Computed properties of La2MnO4 (I4/mmm)

La2MnO4 was built from La2CuO4 (Cmce) by replacing Cu by Mn.

Method
The geometry is from PBEsol (VASP, 520 eV cutoff) under symmetry constraints. Single-point runs followed with r2SCAN (VASP). Values from the machine-learned potential MACE-MPA-0 follow a separate relaxation.

Computing times, on virtual CPUs of a shared Intel Xeon server
Method | k-points | One run
PBEsol (VASP) | 7×7×6 | 3.8 min on 16 CPUs
r2SCAN (VASP) | 7×7×6 | 16 min on 16 CPUs
MACE-MPA-0 | n/a | under 1 s on 1 CPU
One run is the wall time to compute the 14-atom cell from scratch, at fixed geometry with those k-points, plus any analysis of its bands, orbitals and charges, which differs between methods.

A machine-learned potential finds that this structure, once disturbed, distorts and gains at least 81 meV per atom. PBEsol often misses the gap of magnetic compounds like this one. The formation energy's elemental references include antiferromagnetic fcc Mn. Bulk La2MnO4 was computed with parallel spins. At its relaxed geometry under PBEsol, one antiparallel start ends about 195 meV per magnetic atom higher, and no other order was tried.

Structure
{"space_group": "I4/mmm (No. 139)", "abc_angstrom": [3.779, 3.779, 12.956], "angles": [90, 90, 90], "sites": [["O", "4c", 0, 0.5, 0], ["O", "4e", 0, 0, 0.1802], ["Mn", "2a", 0, 0, 0], ["La", "4e", 0, 0, 0.3587]]}

Stability
At 0 K, MACE-MPA-0 finds it unstable, with imaginary vibration at the zone centre (down to 136i cm⁻¹).

Properties
Property | Method and value
Formation energy (eV/atom) | PBEsol gives −2.853
Spin moment per atom (μB) | PBEsol gives 0.51, r2SCAN gives 0.64
Volume per atom (Å³) | PBEsol gives 13.21, MACE-MPA-0 gives 14.37
Bulk modulus (GPa) | MACE-MPA-0 gives 111

It has no band gap in PBEsol, and the states at the Fermi level are mainly Mn d. PBEsol in the program GPAW has no result, as it didn't converge within the allowed steps.